Tetragonal Y4Ni3O10 from first principles

The starting structure is that of Eu4Ti3O10 (I4/mmm), with Ti replaced by Ni, and Eu replaced by Y.

VASP relaxed the atoms and the lattice in PBE+U, with PBE PAW potentials (O, Ni_pv, Y_sv), a 520 eV cutoff, Gaussian smearing of 0.05 eV, U = 6.2 eV on Ni d and 6×6×6 k-points along the computed cell's own vectors. r2SCAN was run once at that geometry, with no U, from the same starting spins. The spins are collinear and spin–orbit coupling is left out, so no moment has an orbital part. An atom's moment is the part within a sphere round it, so the atoms' moments needn't add up to the cell's. In a test, such moments on V to Ni lay typically 0.2 to 0.4 μB from measured ordered moments. In a test, a search of spin orders like the one below ended with antiparallel spins for three in four known antiferromagnets, and with parallel ones for seven in eight ferromagnets.

Computing times, on virtual CPUs of a shared server
Method | k-points | Work | Runs | Total CPU time
PBE+U (VASP) | 6×6×6 | 1 cell of 17 atoms, relaxed | 10 | 5.9 h
r2SCAN (VASP) | 6×6×6 | 1 cell of 17 atoms, fixed geometry | 1 | 57 min
A total includes any relaxation, mostly from another method's geometry, and further runs for band edges, spin states, other properties or references, whose cells and meshes can differ.

A machine-learned potential finds that the relaxed structure, once disturbed, distorts and gains about 70 meV per atom or more. In a metal, r2SCAN tends to overstate moments. The PBE+U formation energy is against the pure elements, each relaxed by the same method but with no U on Ni. It includes the fitted corrections of Wang et al. (2021) that the Materials Project uses: −0.687 eV for each O and −2.541 eV for each Ni. In a test on known compounds, such values lay typically 0.05 eV per atom from measured enthalpies, and over 0.18 in one case of ten. It doesn't show whether the crystal is stable against other compounds.

Property | Method and value
Net spin moment of the 17-atom cell | PBE+U gives 4.00 μB, r2SCAN gives 4.00 μB
Formation energy | PBE+U gives −2.604 eV/atom
Volume | PBE+U gives 11.28 Å³ per atom

In PBE+U the state given has parallel spins, and no gap or one of under 0.1 eV. Its spins started with sizes of 3 μB on Ni. The crystal was first relaxed from a start with parallel spins, and two other patterns of signs were then tried at that geometry. The first state is the one given. The nearest other had antiparallel spins that don't cancel, with a net moment of 1.23 μB for this cell, and lay 30 meV per atom of Ni above it. An order that wasn't tried may lie lower. The relaxation kept the symmetry of the atoms and their starting spins. Any distortions of under 0.02 Å were then averaged out.

The crystal is tetragonal (I4/mmm). Its 17-atom cell in extended XYZ format, in Å:
17
Lattice="0 -3.7739 0 -3.7739 0 0 1.887 -1.887 -13.4633" pbc="T T T"
O -1.887 -1.887 -7.537
O 0 -3.774 -5.926
O -1.887 -3.774 -9.605
O 0 -1.887 -3.859
O 0 -1.887 -9.605
O -1.887 -3.774 -3.859
O -1.887 -1.887 -11.553
O 0 -3.774 -1.911
O 0 -1.887 0
O -1.887 0 0
Ni -1.887 -1.887 -9.596
Ni 0 -3.774 -3.868
Ni 0 0 0
Y -1.887 -1.887 -5.361
Y 0 -3.774 -8.102
Y -1.887 -1.887 -1.791
Y 0 -3.774 -11.673

Spin moments in μB, in the same order of atoms:
PBE+U: 0.02 0.02 −0.05 −0.05 −0.05 −0.05 −0.05 −0.05 −0.04 −0.04 1.48 1.48 1.41 0.01 0.01 0.00 0.00
r2SCAN: 0.06 0.06 0.01 0.01 0.01 0.01 0.03 0.03 0.02 0.02 1.27 1.27 1.17 0.01 0.01 −0.01 −0.01